Relaxed structures: CoNi5Cu4

The amount of Zn in CoNi5Cu4 was varied, by putting it in place of one Cu atom (site 2 of 2) in cells of 20 and 10 atoms. In each cell the atoms and the lattice relaxed.

Zn substituting for Cu (site 2 of 2) in CoNi5Cu4 (P4/mmm), 12.5% Zn, spin-polarized, relaxed in PBEsol:
20
Lattice="-2.4841 2.4841 0 -2.4841 -2.4841 0 2.4841 0 17.455" pbc="T T T"
Ni -1.242 -1.242 1.67
Ni -1.242 1.242 1.67
Cu -2.484 0 3.453
Cu 0 0 3.456
Ni -1.242 -1.242 5.198
Ni -1.242 1.242 5.198
Cu -2.484 0 6.972
Zn 0 0 6.972
Ni -1.242 -1.242 8.743
Ni -1.242 1.242 8.743
Cu -2.484 0 10.496
Cu 0 0 10.493
Ni -1.242 -1.242 12.248
Ni -1.242 1.242 12.248
Cu -2.484 0 13.993
Cu 0 0 13.992
Ni -1.242 -1.242 15.779
Ni -1.242 1.242 15.779
Co 0 0 17.451
Co 2.484 0 17.453

Zn substituting for Cu (site 2 of 2) in CoNi5Cu4 (P4/mmm), 12.5% Zn, spin-polarized, relaxed in r2SCAN (doubtful):
20
Lattice="-2.5029 2.5029 0 -2.5029 -2.5029 0 2.5029 0 17.4264" pbc="T T T"
Ni -1.251 -1.251 1.675
Ni -1.251 1.251 1.675
Cu -2.503 0 3.461
Cu 0 0 3.464
Ni -1.251 -1.251 5.198
Ni -1.251 1.251 5.198
Cu -2.503 0 6.965
Zn 0 0 6.965
Ni -1.251 -1.251 8.729
Ni -1.251 1.251 8.729
Cu -2.503 0 10.474
Cu 0 0 10.472
Ni -1.251 -1.251 12.219
Ni -1.251 1.251 12.219
Cu -2.503 0 13.957
Cu 0 0 13.955
Ni -1.251 -1.251 15.745
Ni -1.251 1.251 15.745
Co 0 0 17.422
Co 2.503 0 17.424

Zn substituting for Cu (site 2 of 2) in CoNi5Cu4 (P4/mmm), 25% Zn, spin-polarized, relaxed in PBEsol:
10
Lattice="2.5073 0 0 0 2.5073 0 0 0 17.254" pbc="T T T"
Ni 1.254 1.254 1.647
Cu 0 0 3.408
Ni 1.254 1.254 5.133
Zn 0 0 6.892
Ni 1.254 1.254 8.65
Cu 0 0 10.382
Ni 1.254 1.254 12.11
Cu 0 0 13.831
Ni 1.254 1.254 15.595
Co 0 0 17.248

Zn substituting for Cu (site 2 of 2) in CoNi5Cu4 (P4/mmm), 25% Zn, spin-polarized, relaxed in r2SCAN (doubtful):
10
Lattice="2.5242 0 0 0 2.5242 0 0 0 17.238" pbc="T T T"
Ni 1.262 1.262 1.653
Cu 0 0 3.419
Ni 1.262 1.262 5.137
Zn 0 0 6.891
Ni 1.262 1.262 8.641
Cu 0 0 10.367
Ni 1.262 1.262 12.091
Cu 0 0 13.804
Ni 1.262 1.262 15.574
Co 0 0 17.232
